Relaxed structures: Ge3Si3C2

In Ge3Si3C2, every Ge atom was replaced by Sn or Pb. Each began in the structure of Ge3Si3C2, and the atoms and the lattice relaxed within its symmetry.

Ge3Si3C2 (P3m1), unstable to distortion according to a learned potential, relaxed in LDA (VASP):
{"group": "P3m1", "cell": {"a": 3.645, "c": 11.841}, "sites": [["C", "1a", 0, 0, 0.6056], ["C", "1c", "2/3", "1/3", 0.6423], ["Ge", "1a", 0, 0, 0.0861], ["Ge", "1a", 0, 0, 0.4428], ["Ge", "1c", "2/3", "1/3", 0.8073], ["Si", "1a", 0, 0, 0.8878], ["Si", "1b", "1/3", "2/3", 0.1661], ["Si", "1b", "1/3", "2/3", 0.3621]]}

Sn3Si3C2 (P3m1), unstable to distortion according to a learned potential, relaxed in LDA (VASP):
{"group": "P3m1", "cell": {"a": 3.911, "c": 12.693}, "sites": [["C", "1a", 0, 0, 0.6114], ["C", "1c", "2/3", "1/3", 0.6329], ["Si", "1a", 0, 0, 0.8897], ["Si", "1b", "1/3", "2/3", 0.175], ["Si", "1b", "1/3", "2/3", 0.3559], ["Sn", "1a", 0, 0, 0.0889], ["Sn", "1a", 0, 0, 0.445], ["Sn", "1c", "2/3", "1/3", 0.8013]]}

Pb3Si3C2 (P3m1), unstable to distortion according to a learned potential, relaxed in LDA (VASP):
{"group": "P3m1", "cell": {"a": 4.006, "c": 12.975}, "sites": [["C", "1a", 0, 0, 0.6203], ["C", "1c", "2/3", "1/3", 0.6231], ["Pb", "1a", 0, 0, 0.0888], ["Pb", "1a", 0, 0, 0.4511], ["Pb", "1c", "2/3", "1/3", 0.7945], ["Si", "1a", 0, 0, 0.8889], ["Si", "1b", "1/3", "2/3", 0.1788], ["Si", "1b", "1/3", "2/3", 0.3545]]}

Sn3Si3C2 (P3m1), held on the lattice of Ge3Si3C2, relaxed in LDA (VASP):
{"group": "P3m1", "cell": {"a": 3.645, "c": 11.842}, "sites": [["C", "1a", 0, 0, 0.6364], ["C", "1c", "2/3", "1/3", 0.6079], ["Si", "1a", 0, 0, 0.8839], ["Si", "1b", "1/3", "2/3", 0.1801], ["Si", "1b", "1/3", "2/3", 0.3619], ["Sn", "1a", 0, 0, 0.0841], ["Sn", "1a", 0, 0, 0.4633], ["Sn", "1c", "2/3", "1/3", 0.7823]]}
